Computed properties of K2NaH2F (Cm)

This crystal was derived from K3H2F (P-3m1) by replacing 33.3% of the K by Na in an ordered pattern.

We optimised the atoms and lattice with plane-wave r2SCAN in our DFT code, keeping the symmetry. We then ran G0W0@r2SCAN (VASP) on the result. For comparison we relaxed it with PBEsol (our DFT code).

Computing times, on virtual CPUs of a shared AMD EPYC server
Method | k-points | One run
r2SCAN (our DFT code) | 7×7×7 | 2.9 min on 1 CPU
PBEsol (our DFT code) | 7×7×7 | 2.1 min on 1 CPU
r2SCAN+D3(BJ) (our DFT code) | 7×7×7 | 96 s on 1 CPU
HSE06 (our DFT code) | 5×5×5 | 1.8 min on 4 CPUs
G0W0@r2SCAN (VASP) | 3×3×3 | not given
One run is the wall time to compute the 12-atom cell from scratch, at fixed geometry with those k-points, plus any analysis of its bands, orbitals and charges, which differs between methods. Semilocal runs correct the energies, forces and stresses of HSE06 (our DFT code) for a coarse k-mesh, and a single run's time leaves them out.

The G0W0@r2SCAN gap is rough, as its basis and k-mesh aren't fully converged.

Method | Band gap (eV) | Formation energy (eV/atom) | Volume per atom (Å³) | Mean static permittivity
r2SCAN | 3.79 | −1.129 | 18.43 | 19.5
G0W0@r2SCAN | 6.21 | n/a | n/a | n/a
PBEsol | 3.15 | −1.015 | 18.20 | 21.3

In r2SCAN the gap is indirect; the valence edge is mainly H s. Local-orbital LDA in the program CP2K has no result, as its relaxation didn't settle in 14 steps.

At 0 K, r2SCAN finds no imaginary vibration at the zone centre, though the machine-learned potential SevenNet-0 finds it unstable, with imaginary vibration at the zone centre (down to 115i cm⁻¹). Its r2SCAN energy of mixing from K3H2F and Na3H2F in the P-3m1 structure is +37 meV/atom.

data_K2NaH2F
_symmetry_space_group_name_H-M 'Cm'
_symmetry_Int_Tables_number 8
_cell_length_a 19.372
_cell_length_b 3.725
_cell_length_c 6.507
_cell_angle_alpha 90
_cell_angle_beta 109.63
_cell_angle_gamma 90
loop_
_atom_site_label
_atom_site_fract_x
_atom_site_fract_y
_atom_site_fract_z
H1 0.0851 0 0.4203
H2 0.589 0 0.9338
H3 0.927 0 0.5685
H4 0.4148 0 0.1022
F1 0.748 0 0.7237
F2 0.2401 0 0.2626
K1 0.0024 0 0.0049
Na1 0.5001 0 0.4888
K2 0.3317 0 0.658
K3 0.8238 0 0.163
Na2 0.6693 0 0.3414
K4 0.1688 0 0.8328